Relaxed structures: WB2

In WB2, one B atom in 32 (site 1 of 3) was replaced by C, P or Cl. All runs used one cell of 48 atoms, in which the atoms and the lattice relaxed.

C substituting for B (site 1 of 3) in WB2 (P63/mmc), 1 in 32, relaxed in PBEsol (VASP):
{"group": "P3m1", "cell": {"a": 5.987, "c": 13.985}, "sites": [["B", "1a", 0, 0, 0.7503], ["B", "1a", 0, 0, 0.9771], ["B", "1b", "1/3", "2/3", 0.2501], ["B", "1b", "1/3", "2/3", 0.7499], ["B", "1c", "2/3", "1/3", 0.0232], ["B", "1c", "2/3", "1/3", 0.2497], ["B", "1c", "2/3", "1/3", 0.4769], ["B", "3d", 0.0008, 0.5004, 0.7495], ["B", "3d", 0.164, 0.328, 0.4775], ["B", "3d", 0.1666, 0.3332, 0.2501], ["B", "3d", 0.1667, 0.3333, 0.0232], ["B", "3d", 0.3333, 0.1666, 0.2499], ["B", "3d", 0.3335, 0.1668, 0.7506], ["B", "3d", 0.5001, 0.0001, 0.9769], ["B", "3d", 0.5002, 0.0003, 0.5232], ["C", "1a", 0, 0, 0.521], ["W", "1a", 0, 0, 0.1349], ["W", "1a", 0, 0, 0.365], ["W", "1c", "2/3", "1/3", 0.6354], ["W", "1c", "2/3", "1/3", 0.8648], ["W", "3d", 0.0001, 0.5, 0.1353], ["W", "3d", 0.1655, 0.331, 0.6344], ["W", "3d", 0.1665, 0.333, 0.8649], ["W", "3d", 0.5007, 0.0014, 0.3651]]}

P substituting for B (site 1 of 3) in WB2 (P63/mmc), 1 in 32, relaxed in PBEsol (VASP):
{"group": "P3m1", "cell": {"a": 6.029, "c": 14.025}, "sites": [["B", "1a", 0, 0, 0.7506], ["B", "1a", 0, 0, 0.9775], ["B", "1b", "1/3", "2/3", 0.2483], ["B", "1b", "1/3", "2/3", 0.7571], ["B", "1c", "2/3", "1/3", 0.0233], ["B", "1c", "2/3", "1/3", 0.2487], ["B", "1c", "2/3", "1/3", 0.4761], ["B", "3d", 0.1668, 0.3336, 0.0235], ["B", "3d", 0.1669, 0.3338, 0.2485], ["B", "3d", 0.1776, 0.3552, 0.4736], ["B", "3d", 0.3334, 0.1667, 0.751], ["B", "3d", 0.3337, 0.1669, 0.2479], ["B", "3d", 0.5002, 0.0003, 0.977], ["B", "3d", 0.5005, 0.001, 0.7523], ["B", "3d", 0.5009, 0.0018, 0.5231], ["P", "1a", 0, 0, 0.5264], ["W", "1a", 0, 0, 0.1347], ["W", "1a", 0, 0, 0.3607], ["W", "1c", "2/3", "1/3", 0.6362], ["W", "1c", "2/3", "1/3", 0.8658], ["W", "3d", 0.0002, 0.5001, 0.3635], ["W", "3d", 0.0004, 0.5002, 0.135], ["W", "3d", 0.1657, 0.3315, 0.8655], ["W", "3d", 0.1738, 0.3477, 0.6372]]}

Cl substituting for B (site 1 of 3) in WB2 (P63/mmc), 1 in 32, relaxed in PBEsol (VASP):
{"group": "P3m1", "cell": {"a": 6.057, "c": 14.009}, "sites": [["B", "1a", 0, 0, 0.7467], ["B", "1a", 0, 0, 0.9781], ["B", "1b", "1/3", "2/3", 0.2467], ["B", "1b", "1/3", "2/3", 0.7593], ["B", "1c", "2/3", "1/3", 0.0233], ["B", "1c", "2/3", "1/3", 0.246], ["B", "1c", "2/3", "1/3", 0.4753], ["B", "3d", 0.1667, 0.3333, 0.0235], ["B", "3d", 0.1668, 0.3336, 0.2484], ["B", "3d", 0.1991, 0.3983, 0.4714], ["B", "3d", 0.3325, 0.1663, 0.2483], ["B", "3d", 0.3335, 0.1667, 0.7505], ["B", "3d", 0.5, 0.0001, 0.9771], ["B", "3d", 0.5011, 0.0021, 0.7541], ["B", "3d", 0.5033, 0.0065, 0.523], ["Cl", "1a", 0, 0, 0.5361], ["W", "1a", 0, 0, 0.1363], ["W", "1a", 0, 0, 0.3602], ["W", "1c", "2/3", "1/3", 0.636], ["W", "1c", "2/3", "1/3", 0.8661], ["W", "3d", 0.1642, 0.3283, 0.8652], ["W", "3d", 0.1822, 0.3644, 0.6382], ["W", "3d", 0.5004, 0.0008, 0.135], ["W", "3d", 0.5017, 0.0035, 0.3619]]}

Cl substituting for B (site 1 of 3) in WB2 (P63/mmc), 1 in 32, relaxed in r2SCAN (VASP):
{"group": "P3m1", "cell": {"a": 6.076, "c": 14.01}, "sites": [["B", "1a", 0, 0, 0.7467], ["B", "1a", 0, 0, 0.9782], ["B", "1b", "1/3", "2/3", 0.2461], ["B", "1b", "1/3", "2/3", 0.7605], ["B", "1c", "2/3", "1/3", 0.0233], ["B", "1c", "2/3", "1/3", 0.2461], ["B", "1c", "2/3", "1/3", 0.4753], ["B", "3d", 0.1667, 0.3333, 0.0236], ["B", "3d", 0.1668, 0.3337, 0.2481], ["B", "3d", 0.2007, 0.4014, 0.4712], ["B", "3d", 0.3325, 0.1663, 0.2483], ["B", "3d", 0.3331, 0.1665, 0.7502], ["B", "3d", 0.5001, 0.0002, 0.9772], ["B", "3d", 0.5011, 0.0023, 0.7546], ["B", "3d", 0.5031, 0.0063, 0.523], ["Cl", "1a", 0, 0, 0.537], ["W", "1a", 0, 0, 0.1364], ["W", "1a", 0, 0, 0.3588], ["W", "1c", "2/3", "1/3", 0.6366], ["W", "1c", "2/3", "1/3", 0.8659], ["W", "3d", 0.1635, 0.327, 0.8651], ["W", "3d", 0.184, 0.3681, 0.6382], ["W", "3d", 0.5008, 0.0016, 0.135], ["W", "3d", 0.5014, 0.0028, 0.3618]]}
